Relaxed structures: CoNi2Au3Sn6

The amount of Pd in CoNi2Au3Sn6 was varied, by putting it in place of one Ni atom in cells of 36 and 24 atoms. In each cell the atoms and the lattice relaxed.

CoNi2Au3Sn6 (C2/m), relaxed in PBEsol:
{"group": "C2/m", "cell": {"a": 12.677, "b": 4.102, "c": 8.833, "beta": 92.25}, "sites": [["Au", "2d", 0, 0.5, 0.5], ["Au", "4i", 0.1686, 0, 0.8351], ["Co", "2a", 0, 0, 0], ["Ni", "4i", 0.1667, 0.5, 0.3339], ["Sn", "4i", 0.039, 0, 0.2901], ["Sn", "4i", 0.1232, 0.5, 0.0406], ["Sn", "4i", 0.2072, 0.5, 0.6265]]}

CoNi2Au3Sn6 (C2/m), relaxed in HSE06:
{"group": "C2/m", "cell": {"a": 12.746, "b": 4.108, "c": 8.866, "beta": 92.27}, "sites": [["Au", "2d", 0, 0.5, 0.5], ["Au", "4i", 0.1694, 0, 0.8359], ["Co", "2a", 0, 0, 0], ["Ni", "4i", 0.1666, 0.5, 0.3347], ["Sn", "4i", 0.0393, 0, 0.2881], ["Sn", "4i", 0.1217, 0.5, 0.0416], ["Sn", "4i", 0.208, 0.5, 0.6262]]}

Pd substituting for Ni in CoNi2Au3Sn6 (C2/m), 16.7% Pd, relaxed in r2SCAN:
36
Lattice="6.4 6.2003 0.023 -6.4 6.2003 -0.023 -0.3917 0 8.9166" pbc="T T T"
Co 0.002 4.132 0.001
Co 6.383 6.2 0.034
Co 0.002 8.269 0.001
Sn 1.549 2.071 0.382
Sn 1.552 6.2 0.377
Sn 1.549 10.329 0.382
Au -2.22 4.104 1.461
Au 4.18 6.2 1.488
Au -2.22 8.296 1.461
Sn 0.404 4.127 2.572
Sn -6 6.2 2.554
Sn 0.404 8.273 2.572
Ni -4.395 4.135 2.962
Ni 2.023 6.2 2.973
Ni -4.395 8.266 2.962
Sn -2.796 6.2 3.248
Sn 3.589 4.132 3.352
Sn 3.589 8.268 3.352
Au -0.212 2.052 4.437
Au -0.137 6.2 4.419
Au -0.212 10.348 4.437
Sn -4.047 4.081 5.571
Sn 2.427 6.2 5.591
Sn -4.047 8.319 5.571
Pd -2.395 6.2 5.931
Ni 4.003 4.134 5.955
Ni 4.003 8.267 5.955
Sn -0.73 4.084 6.335
Sn -0.73 8.317 6.335
Sn 5.596 6.2 6.36
Au 1.844 4.148 7.476
Au -4.629 6.2 7.467
Au 1.844 8.252 7.476
Sn -1.943 2.065 8.542
Sn -1.943 10.335 8.542
Sn -1.951 6.2 8.615

Pd substituting for Ni in CoNi2Au3Sn6 (C2/m), 16.7% Pd, relaxed in PBEsol:
36
Lattice="6.3633 6.1682 0.025 -6.3633 6.1682 -0.025 -0.3865 0 8.8642" pbc="T T T"
Co 0.001 4.11 0.001
Co 6.348 6.168 0.035
Co 0.001 8.226 0.001
Sn 1.551 2.061 0.373
Sn 1.551 6.168 0.37
Sn 1.551 10.276 0.373
Au -2.207 4.081 1.452
Au 4.156 6.168 1.479
Au -2.207 8.255 1.452
Sn -5.974 6.168 2.542
Sn 0.391 4.106 2.565
Sn 0.391 8.231 2.565
Ni -4.37 4.113 2.941
Ni -4.37 8.223 2.941
Ni 2.01 6.168 2.956
Sn -2.77 6.168 3.226
Sn 3.576 4.112 3.328
Sn 3.576 8.224 3.328
Au -0.21 2.041 4.409
Au -0.136 6.168 4.394
Au -0.21 10.296 4.409
Sn -4.029 4.062 5.543
Sn -4.029 8.274 5.543
Sn 2.404 6.168 5.566
Ni 3.983 4.113 5.923
Pd -2.378 6.168 5.897
Ni 3.983 8.224 5.923
Sn -0.717 4.064 6.289
Sn 5.578 6.168 6.315
Sn -0.717 8.272 6.289
Au 1.837 4.127 7.436
Au -4.597 6.168 7.421
Au 1.837 8.209 7.436
Sn -1.936 2.054 8.497
Sn -1.936 10.283 8.497
Sn -1.946 6.168 8.57

Pd substituting for Ni in CoNi2Au3Sn6 (C2/m), 16.7% Pd, relaxed in HSE06:
36
Lattice="6.394 6.1754 0.0226 -6.394 6.1754 -0.0226 -0.3919 0 8.9098" pbc="T T T"
Co 0.004 4.114 0.003
Co 6.379 6.175 0.033
Co 0.004 8.237 0.003
Sn 1.537 2.062 0.385
Sn 1.54 6.175 0.383
Sn 1.537 10.289 0.385
Au -2.226 4.086 1.451
Au 4.168 6.175 1.479
Au -2.226 8.265 1.451
Sn -6.001 6.175 2.539
Sn 0.397 4.112 2.559
Sn 0.397 8.239 2.559
Ni 2.001 2.059 2.984
Ni -4.393 4.117 2.961
Ni 2.019 6.175 2.976
Sn -2.796 6.175 3.246
Sn 3.584 4.116 3.351
Sn 3.584 8.235 3.351
Au -0.214 2.044 4.432
Au -0.14 6.175 4.417
Au -0.214 10.307 4.432
Sn -4.044 4.062 5.564
Sn 2.424 6.175 5.584
Sn -4.044 8.289 5.564
Ni 4 4.12 5.947
Pd -2.394 6.175 5.921
Ni 4 8.231 5.947
Sn -0.725 4.068 6.344
Sn -0.725 8.283 6.344
Sn 5.598 6.175 6.368
Au 1.851 4.133 7.481
Au -4.614 6.175 7.467
Au 1.851 8.218 7.481
Sn -1.93 2.056 8.532
Sn -1.93 10.294 8.532
Sn -1.937 6.175 8.601

Pd substituting for Ni in CoNi2Au3Sn6 (C2/m), 25% Pd, relaxed in r2SCAN:
24
Lattice="-6.4198 2.0777 -0.0106 -0.0095 8.2813 -0.004 0.4162 -4.1368 -8.9152" pbc="T T T"
Co 0.416 -4.134 -8.912
Co 0.399 0.002 -8.907
Sn -4.464 4.159 -8.552
Sn -4.457 0.007 -8.546
Au -1.819 0.008 -7.451
Au -1.823 4.143 -7.455
Sn -5.606 2.084 -6.358
Sn -5.608 6.212 -6.357
Ni -3.985 0.009 -5.955
Ni -4.003 4.147 -5.951
Sn -2.408 6.216 -5.669
Sn -2.42 2.08 -5.585
Au -6.17 0.007 -4.522
Au 0.184 2.073 -4.494
Sn -3.645 0.058 -3.332
Sn -3.665 4.091 -3.341
Ni -2.008 2.073 -2.98
Pd -2.011 6.214 -2.985
Sn -0.335 0.054 -2.58
Sn -0.357 4.092 -2.585
Au -4.172 2.077 -1.441
Au -4.236 6.218 -1.431
Sn -1.553 2.069 -0.369
Sn -1.566 6.211 -0.3

Pd substituting for Ni in CoNi2Au3Sn6 (C2/m), 25% Pd, relaxed in PBEsol:
24
Lattice="-6.3814 2.0691 -0.0128 -0.0103 8.2447 -0.005 0.4114 -4.1174 -8.8592" pbc="T T T"
Co 0.412 -4.114 -8.856
Co 0.394 0.003 -8.853
Sn -4.425 0.01 -8.502
Sn -4.432 4.141 -8.508
Au -1.811 0.009 -7.406
Au -1.815 4.127 -7.41
Sn -5.584 2.075 -6.313
Sn -5.586 6.187 -6.313
Ni -3.965 0.01 -5.92
Ni -3.983 4.129 -5.917
Sn -2.401 2.073 -5.558
Sn -2.39 6.19 -5.637
Au -6.136 0.008 -4.494
Au 0.18 2.064 -4.467
Sn -3.629 0.056 -3.306
Sn -3.65 4.076 -3.315
Ni -1.996 2.065 -2.962
Pd -1.999 6.187 -2.966
Sn -0.327 0.052 -2.573
Sn -0.349 4.077 -2.579
Au -4.145 2.068 -1.431
Au -4.21 6.191 -1.424
Sn -1.55 2.059 -0.36
Sn -1.564 6.185 -0.294

Pd substituting for Ni in CoNi2Au3Sn6 (C2/m), 25% Pd, relaxed in HSE06:
24
Lattice="-6.4132 2.0643 -0.0011 -0.004 8.245 0.0049 0.4233 -4.1279 -8.9131" pbc="T T T"
Co -5.988 -2.059 -8.909
Co 0.413 -0.009 -8.898
Sn -4.452 -0.008 -8.531
Sn -4.458 4.127 -8.53
Au -1.815 0 -7.452
Au -1.817 4.112 -7.452
Sn -5.598 2.067 -6.353
Sn -5.596 6.174 -6.352
Ni -3.978 -0.001 -5.944
Ni -3.991 4.118 -5.933
Sn -2.397 6.178 -5.66
Sn -2.413 2.059 -5.576
Au -6.165 -0.005 -4.512
Au 0.187 2.06 -4.488
Sn -3.641 0.06 -3.327
Sn -3.658 4.068 -3.33
Ni -2.002 2.062 -2.976
Pd -2.005 6.185 -2.982
Sn -0.326 0.048 -2.563
Sn -0.347 4.071 -2.562
Au -4.156 2.064 -1.421
Au -4.216 6.19 -1.411
Sn -1.538 2.062 -0.367
Sn -1.546 6.184 -0.3
